Relaxed structures: Ga4Al2AsSb5

In Ga4Al2AsSb5, one Sb atom in 20 (site 3 of 5) was replaced by Sn, Te or Bi. All runs used one cell of 48 atoms, in which the atoms and the lattice relaxed.

Ga4Al2AsSb5 (P3m1), relaxed in PBEsol:
{"group": "P3m1", "cell": {"a": 4.287, "c": 20.951}, "sites": [["Al", "1a", 0, 0, 0.501], ["Al", "1c", "2/3", "1/3", 0.6722], ["As", "1b", "1/3", "2/3", 0.9593], ["Ga", "1a", 0, 0, 0.992], ["Ga", "1b", "1/3", "2/3", 0.3308], ["Ga", "1b", "1/3", "2/3", 0.8423], ["Ga", "1c", "2/3", "1/3", 0.1617], ["Sb", "1a", 0, 0, 0.1189], ["Sb", "1a", 0, 0, 0.628], ["Sb", "1b", "1/3", "2/3", 0.457], ["Sb", "1c", "2/3", "1/3", 0.2878], ["Sb", "1c", "2/3", "1/3", 0.799]]}

Ga4Al2AsSb5 (P3m1), relaxed in r2SCAN+D4+SOC:
{"group": "P3m1", "cell": {"a": 4.283, "c": 20.936}, "sites": [["Al", "1a", 0, 0, 0.3278], ["Al", "1b", "1/3", "2/3", 0.4991], ["As", "1c", "2/3", "1/3", 0.0408], ["Ga", "1a", 0, 0, 0.8383], ["Ga", "1b", "1/3", "2/3", 0.0079], ["Ga", "1c", "2/3", "1/3", 0.1576], ["Ga", "1c", "2/3", "1/3", 0.6691], ["Sb", "1a", 0, 0, 0.201], ["Sb", "1a", 0, 0, 0.7122], ["Sb", "1b", "1/3", "2/3", 0.372], ["Sb", "1b", "1/3", "2/3", 0.8811], ["Sb", "1c", "2/3", "1/3", 0.5429]]}

Sn substituting for Sb (site 3 of 5) in Ga4Al2AsSb5 (P3m1), 1 in 20, spin-polarized, relaxed in r2SCAN:
{"group": "P3m1", "cell": {"a": 8.595, "c": 21.054}, "sites": [["Al", "1b", "1/3", "2/3", 0.4996], ["Al", "1c", "2/3", "1/3", 0.3262], ["Al", "3d", 0.1667, 0.3333, 0.328], ["Al", "3d", 0.3317, 0.1658, 0.4985], ["As", "1a", 0, 0, 0.041], ["As", "3d", 0.0002, 0.5001, 0.0408], ["Ga", "1a", 0, 0, 0.1579], ["Ga", "1a", 0, 0, 0.6666], ["Ga", "1b", "1/3", "2/3", 0.0077], ["Ga", "1c", "2/3", "1/3", 0.8382], ["Ga", "3d", 0.0005, 0.5002, 0.1576], ["Ga", "3d", 0.0011, 0.5006, 0.6696], ["Ga", "3d", 0.1671, 0.3342, 0.8385], ["Ga", "3d", 0.3334, 0.1667, 0.0075], ["Sb", "1b", "1/3", "2/3", 0.3726], ["Sb", "1b", "1/3", "2/3", 0.8816], ["Sb", "1c", "2/3", "1/3", 0.2001], ["Sb", "1c", "2/3", "1/3", 0.7122], ["Sb", "3d", 0.1658, 0.3316, 0.7129], ["Sb", "3d", 0.1668, 0.3335, 0.2013], ["Sb", "3d", 0.3333, 0.1666, 0.881], ["Sb", "3d", 0.3351, 0.1675, 0.3718], ["Sb", "3d", 0.5004, 0.0008, 0.5435], ["Sn", "1a", 0, 0, 0.5434]]}

Sn substituting for Sb (site 3 of 5) in Ga4Al2AsSb5 (P3m1), 1 in 20, spin-polarized, relaxed in PBEsol:
{"group": "P3m1", "cell": {"a": 8.57, "c": 20.969}, "sites": [["Al", "1b", "1/3", "2/3", 0.4997], ["Al", "1c", "2/3", "1/3", 0.326], ["Al", "3d", 0.1666, 0.3333, 0.328], ["Al", "3d", 0.331, 0.1655, 0.4986], ["As", "1a", 0, 0, 0.0407], ["As", "3d", 0.0002, 0.5001, 0.0405], ["Ga", "1a", 0, 0, 0.1578], ["Ga", "1a", 0, 0, 0.6667], ["Ga", "1b", "1/3", "2/3", 0.0082], ["Ga", "1c", "2/3", "1/3", 0.8382], ["Ga", "3d", 0.0006, 0.5003, 0.1575], ["Ga", "3d", 0.0012, 0.5006, 0.6696], ["Ga", "3d", 0.1671, 0.3342, 0.8386], ["Ga", "3d", 0.3334, 0.1667, 0.0079], ["Sb", "1b", "1/3", "2/3", 0.3726], ["Sb", "1b", "1/3", "2/3", 0.8818], ["Sb", "1c", "2/3", "1/3", 0.1997], ["Sb", "1c", "2/3", "1/3", 0.7122], ["Sb", "3d", 0.1658, 0.3316, 0.7129], ["Sb", "3d", 0.1668, 0.3335, 0.2011], ["Sb", "3d", 0.3333, 0.1666, 0.8812], ["Sb", "3d", 0.3353, 0.1676, 0.3717], ["Sb", "3d", 0.5006, 0.0012, 0.5435], ["Sn", "1a", 0, 0, 0.5434]]}

Te substituting for Sb (site 3 of 5) in Ga4Al2AsSb5 (P3m1), 1 in 20, relaxed in r2SCAN:
{"group": "P3m1", "cell": {"a": 8.624, "c": 21.069}, "sites": [["Al", "1b", "1/3", "2/3", 0.4973], ["Al", "1c", "2/3", "1/3", 0.3275], ["Al", "3d", 0.1671, 0.3342, 0.3266], ["Al", "3d", 0.3426, 0.1713, 0.4969], ["As", "1a", 0, 0, 0.0409], ["As", "3d", 0.0001, 0.5, 0.041], ["Ga", "1a", 0, 0, 0.1574], ["Ga", "1a", 0, 0, 0.6775], ["Ga", "1b", "1/3", "2/3", 0.0083], ["Ga", "1c", "2/3", "1/3", 0.8394], ["Ga", "3d", 0.1667, 0.3334, 0.839], ["Ga", "3d", 0.3331, 0.1666, 0.0082], ["Ga", "3d", 0.5001, 0.0002, 0.1575], ["Ga", "3d", 0.5011, 0.0021, 0.6701], ["Sb", "1b", "1/3", "2/3", 0.371], ["Sb", "1b", "1/3", "2/3", 0.8814], ["Sb", "1c", "2/3", "1/3", 0.201], ["Sb", "1c", "2/3", "1/3", 0.7129], ["Sb", "3d", 0.0023, 0.5012, 0.5435], ["Sb", "3d", 0.1666, 0.3332, 0.2004], ["Sb", "3d", 0.1687, 0.3374, 0.7121], ["Sb", "3d", 0.3321, 0.166, 0.371], ["Sb", "3d", 0.3332, 0.1666, 0.8812], ["Te", "1a", 0, 0, 0.543]]}

Te substituting for Sb (site 3 of 5) in Ga4Al2AsSb5 (P3m1), 1 in 20, relaxed in PBEsol:
{"group": "P3m1", "cell": {"a": 8.595, "c": 21.005}, "sites": [["Al", "1b", "1/3", "2/3", 0.4971], ["Al", "1c", "2/3", "1/3", 0.3274], ["Al", "3d", 0.1671, 0.3343, 0.3262], ["Al", "3d", 0.3427, 0.1714, 0.4968], ["As", "1a", 0, 0, 0.0407], ["As", "3d", 0.0001, 0.5, 0.0407], ["Ga", "1a", 0, 0, 0.1574], ["Ga", "1a", 0, 0, 0.6767], ["Ga", "1b", "1/3", "2/3", 0.0084], ["Ga", "1c", "2/3", "1/3", 0.8398], ["Ga", "3d", 0.1666, 0.3331, 0.8392], ["Ga", "3d", 0.3331, 0.1665, 0.0084], ["Ga", "3d", 0.5001, 0.0003, 0.1575], ["Ga", "3d", 0.5012, 0.0023, 0.6703], ["Sb", "1b", "1/3", "2/3", 0.3709], ["Sb", "1b", "1/3", "2/3", 0.8814], ["Sb", "1c", "2/3", "1/3", 0.2008], ["Sb", "1c", "2/3", "1/3", 0.7134], ["Sb", "3d", 0.0027, 0.5013, 0.5438], ["Sb", "3d", 0.1666, 0.3333, 0.2], ["Sb", "3d", 0.1685, 0.337, 0.7125], ["Sb", "3d", 0.3318, 0.1659, 0.3708], ["Sb", "3d", 0.3331, 0.1666, 0.8815], ["Te", "1a", 0, 0, 0.5433]]}

Bi substituting for Sb (site 3 of 5) in Ga4Al2AsSb5 (P3m1), 1 in 20, relaxed in r2SCAN:
{"group": "P3m1", "cell": {"a": 8.614, "c": 21.048}, "sites": [["Al", "1b", "1/3", "2/3", 0.4988], ["Al", "1c", "2/3", "1/3", 0.3265], ["Al", "3d", 0.1668, 0.3335, 0.3277], ["Al", "3d", 0.3386, 0.1693, 0.498], ["As", "1a", 0, 0, 0.041], ["As", "3d", 0.0001, 0.5, 0.041], ["Bi", "1a", 0, 0, 0.543], ["Ga", "1a", 0, 0, 0.1578], ["Ga", "1a", 0, 0, 0.6719], ["Ga", "1b", "1/3", "2/3", 0.0082], ["Ga", "1c", "2/3", "1/3", 0.8385], ["Ga", "3d", 0.0003, 0.5001, 0.1576], ["Ga", "3d", 0.1671, 0.3341, 0.8388], ["Ga", "3d", 0.3333, 0.1667, 0.0079], ["Ga", "3d", 0.5002, 0.0003, 0.6692], ["Sb", "1b", "1/3", "2/3", 0.3719], ["Sb", "1b", "1/3", "2/3", 0.8818], ["Sb", "1c", "2/3", "1/3", 0.2003], ["Sb", "1c", "2/3", "1/3", 0.7123], ["Sb", "3d", 0.0004, 0.5002, 0.543], ["Sb", "3d", 0.1667, 0.3334, 0.201], ["Sb", "3d", 0.1673, 0.3346, 0.7128], ["Sb", "3d", 0.3333, 0.1666, 0.8811], ["Sb", "3d", 0.3343, 0.1672, 0.3712]]}

Bi substituting for Sb (site 3 of 5) in Ga4Al2AsSb5 (P3m1), 1 in 20, relaxed in PBEsol:
{"group": "P3m1", "cell": {"a": 8.586, "c": 20.981}, "sites": [["Al", "1b", "1/3", "2/3", 0.4988], ["Al", "1c", "2/3", "1/3", 0.3263], ["Al", "3d", 0.1668, 0.3335, 0.3276], ["Al", "3d", 0.3388, 0.1694, 0.4979], ["As", "1a", 0, 0, 0.0408], ["As", "3d", 0.0001, 0.5001, 0.0407], ["Bi", "1a", 0, 0, 0.5432], ["Ga", "1a", 0, 0, 0.1577], ["Ga", "1a", 0, 0, 0.6722], ["Ga", "1b", "1/3", "2/3", 0.0084], ["Ga", "1c", "2/3", "1/3", 0.8386], ["Ga", "3d", 0.0003, 0.5002, 0.1575], ["Ga", "3d", 0.1671, 0.3342, 0.8389], ["Ga", "3d", 0.3333, 0.1667, 0.008], ["Ga", "3d", 0.5002, 0.0004, 0.6693], ["Sb", "1b", "1/3", "2/3", 0.3719], ["Sb", "1b", "1/3", "2/3", 0.882], ["Sb", "1c", "2/3", "1/3", 0.2], ["Sb", "1c", "2/3", "1/3", 0.7125], ["Sb", "3d", 0.0004, 0.5002, 0.5432], ["Sb", "3d", 0.1667, 0.3334, 0.2009], ["Sb", "3d", 0.1674, 0.3347, 0.713], ["Sb", "3d", 0.3333, 0.1666, 0.8812], ["Sb", "3d", 0.3344, 0.1672, 0.3711]]}

Bi substituting for Sb (site 3 of 5) in Ga4Al2AsSb5 (P3m1), 1 in 20, relaxed in r2SCAN+D4+SOC:
{"group": "P3m1", "cell": {"a": 8.576, "c": 20.967}, "sites": [["Al", "1b", "1/3", "2/3", 0.4988], ["Al", "1c", "2/3", "1/3", 0.3263], ["Al", "3d", 0.1668, 0.3335, 0.3275], ["Al", "3d", 0.3387, 0.1694, 0.4979], ["As", "1a", 0, 0, 0.0408], ["As", "3d", 0.0001, 0.5, 0.0408], ["Bi", "1a", 0, 0, 0.543], ["Ga", "1a", 0, 0, 0.1576], ["Ga", "1a", 0, 0, 0.6719], ["Ga", "1b", "1/3", "2/3", 0.0083], ["Ga", "1c", "2/3", "1/3", 0.8386], ["Ga", "3d", 0.0003, 0.5001, 0.1574], ["Ga", "3d", 0.1671, 0.3341, 0.8389], ["Ga", "3d", "1/3", "1/6", 0.008], ["Ga", "3d", 0.5002, 0.0003, 0.6694], ["Sb", "1b", "1/3", "2/3", 0.3719], ["Sb", "1b", "1/3", "2/3", 0.882], ["Sb", "1c", "2/3", "1/3", 0.2001], ["Sb", "1c", "2/3", "1/3", 0.7125], ["Sb", "3d", 0.0005, 0.5002, 0.5432], ["Sb", "3d", 0.1667, 0.3334, 0.2009], ["Sb", "3d", 0.1673, 0.3346, 0.713], ["Sb", "3d", 0.3333, 0.1666, 0.8813], ["Sb", "3d", 0.3343, 0.1671, 0.3712]]}
